Sb2S5 (C2/c)

This crystal was derived from Sb2O5 (C2/c) by replacing O by S.

r2SCAN: meta-GGA DFT (our DFT code), gave the structure
HSE06: hybrid DFT (our DFT code), relaxed for itself
PBEsol: plane-wave DFT (our DFT code), relaxed for itself

Computing times, on virtual CPUs of a shared AMD EPYC server
Method | k-points | One run
r2SCAN (our DFT code) | 6×6×5 | 2.1 min on 2 CPUs
PBEsol (our DFT code) | 6×6×5 | 1.9 min on 1 CPU
r2SCAN-L (VASP) | 6×6×5 | not given
r2SCAN+D3(BJ)-ATM (our DFT code) | 6×6×5 | 78 s on 2 CPUs
r2SCAN0 (our DFT code) | 3×3×3 | 84 s on 2 CPUs
HSE06 (our DFT code) | 6×6×5 | 3.2 min on 12 CPUs
One run is the wall time to compute the 14-atom cell from scratch, at fixed geometry with those k-points, plus any analysis of its bands, orbitals and charges, which differs between methods. Semilocal runs correct the energies, forces and stresses of r2SCAN0 (our DFT code) for a coarse k-mesh, and a single run's time leaves them out.

A machine-learned potential finds that this structure, once disturbed, distorts and gains at least 17 meV per atom. Spin-orbit coupling is left out of the properties listed below, though the crystal holds Sb. The formation energy's elemental references include the S8 molecule.

Property | r2SCAN | HSE06 | PBEsol
Band gap (eV) | 0.31 | 0.93 | 0.00
Formation energy (eV/atom) | 0.010 | 0.089 | 0.068
Volume per atom (Å³) | 25.33 | 26.03 | 23.70
Harmonic-mean electron mass (m_e) | 0.180 | 0.243 | n/a

In r2SCAN the valence edge is mainly S p; the conduction edge is mainly S p and Sb s. r2SCAN0 typically makes a semiconductor's gap 0.7 eV too wide. The hybrid r2SCAN0 in our DFT code disagrees on the band gap, giving 1.71 eV.

At 0 K, r2SCAN finds no imaginary vibration at the zone centre, though the machine-learned potential MACE-MPA-0 finds almost no stiffness against one strain.

The crystal is monoclinic (C2/c). Its primitive cell in POSCAR format:
Sb2S5
1.0
7.7294 -3.4941 -0.4227
7.7294 3.4941 -0.4227
-1.9542 0 6.6727
S Sb
10 4
Direct
0.6329 0.3671 0.75
0.3671 0.6329 0.25
0.9615 0.2203 0.4596
0.0385 0.7797 0.5404
0.7797 0.0385 0.0404
0.2203 0.9615 0.9596
0.8212 0.5764 0.1362
0.1788 0.4236 0.8638
0.4236 0.1788 0.3638
0.5764 0.8212 0.6362
0.9792 0.3006 0.8445
0.0208 0.6994 0.1555
0.6994 0.0208 0.6555
0.3006 0.9792 0.3445